Relaxed structures: S

A uniaxial stress strained pure S along [111]. Positive strain is tensile. The atoms and the rest of the lattice relaxed, so that the only stress is the imposed one.

S (Pm-3m), +0.5% uniaxial strain along [111], relaxed in PBE (GPAW) (doubtful: the k-mesh, or the interpolation on it, may be too coarse):
{"group": "R-3m", "cell": {"a": 3.635, "c": 4.486}, "sites": [["S", "3b", 0, 0, 0.5]]}

S (Pm-3m), +1% uniaxial strain along [111], relaxed in PBE (GPAW) (doubtful: the k-mesh, or the interpolation on it, may be too coarse):
{"group": "R-3m", "cell": {"a": 3.625, "c": 4.508}, "sites": [["S", "3b", 0, 0, 0.5]]}

S (Pm-3m), +1.5% uniaxial strain along [111], relaxed in PBE (GPAW) (doubtful: the k-mesh, or the interpolation on it, may be too coarse):
{"group": "R-3m", "cell": {"a": 3.617, "c": 4.531}, "sites": [["S", "3b", 0, 0, 0.5]]}

S (Pm-3m), +1.5% uniaxial strain along [111], other dimensions held, relaxed in PBE (GPAW):
{"group": "R-3m", "cell": {"a": 3.645, "c": 4.531}, "sites": [["S", "3b", 0, 0, 0.5]]}
